Tetragonal Ti3TaRu3Co from first principles

The starting structure is that of TiRu (Pm-3m), with 1/4 of the Ru replaced by Co and 1/4 of the Ti replaced by Ta in one ordered arrangement.

Structure relaxed by PBEsol in the program VASP. Also run on that structure: the hybrid HSE06 (our DFT code).

Computing times, on virtual CPUs of a shared AMD EPYC server
Method | k-points | One run
PBEsol (VASP) | 13×13×3 | not given
TM (VASP) | 13×13×3 | not given
r2SCAN (our DFT code) | 13×13×3 | 91 s on 1 CPU
HSE06 (our DFT code) | 11×11×3 | 71 s on 12 CPUs
PBEsol+DMFT (w2dynamics) | 14×14×4 | not given
One run is the wall time to compute the 8-atom cell from scratch, at fixed geometry with those k-points, plus any analysis of its bands, orbitals and charges, which differs between methods. DMFT's k-points and times are for primitive cells, which can have fewer atoms, and one run covers its bands and all the iterations of its loop.

The anisotropy is the energy with the spins across an axis, as a mean over such directions, less that with them along it. Here that axis is the crystal's main axis of symmetry. It is the spin-orbit part alone, with no dipolar or shape energy, for a perfectly ordered crystal at 0 K, from the magnetic force theorem on a finer k-mesh than the one listed (in the first method, 21×21×5). In tests on 17 metals, PBEsol gave the measured sign for 16, but came within a factor of two for only 10. HSE06 tends to make a metal's bands too wide and its moments too large, so a GGA is often nearer to measurement. Bulk Ti3TaRu3Co was computed with parallel spins. At its relaxed geometry under PBEsol, the lower of two antiparallel starts ends within 15 meV per magnetic atom, so the true order is left open.

data_Ti3TaRu3Co
_symmetry_space_group_name_H-M 'P4mm'
_symmetry_Int_Tables_number 99
_cell_length_a 3.045
_cell_length_b 3.045
_cell_length_c 12.176
_cell_angle_alpha 90
_cell_angle_beta 90
_cell_angle_gamma 90
loop_
_atom_site_label
_atom_site_fract_x
_atom_site_fract_y
_atom_site_fract_z
Ti1 0 0 0.003
Ti2 0 0 0.501
Ti3 0 0 0.2525
Co1 0.5 0.5 0.619
Ru1 0.5 0.5 0.8769
Ru2 0.5 0.5 0.3769
Ru3 0.5 0.5 0.1264
Ta1 0 0 0.7444

Method | Formation energy (eV/atom) | Spin moment per atom (μB) | Volume per atom (Å³) | Magnetocrystalline anisotropy (positive for an easy axis), in meV/atom
PBEsol | −0.573 | 0.18 | 14.11 | −0.022
HSE06 | n/a | 0.24 | n/a | n/a

It has no band gap in PBEsol. It has none in HSE06 either. r2SCAN in our DFT code disagrees on the magnetocrystalline anisotropy (positive for an easy axis), giving −0.102 meV/atom. LDA in our DFT code disagrees on the spin moment per atom, giving 0.00 μB. Dynamical mean-field theory (PBEsol+DMFT in w2dynamics; U = 7.3 eV and J = 0.88 eV on Co d; U = 4.7 eV and J = 0.62 eV on Ru d; U = 3.7 eV and J = 0.57 eV on Ti d) describes the paramagnet at 600 K. Such results depend on U and J. The paramagnet is a metal whose quasiparticles are damped, so its mass enhancement is rough. It has a mass enhancement of 1.7 and unscreened d moments of up to 0.7 μB.

At 0 K, PBEsol in our DFT code finds no imaginary vibration at the zone centre, though the machine-learned potential MACE-MPA-0 finds a vibration that is very soft or unstable.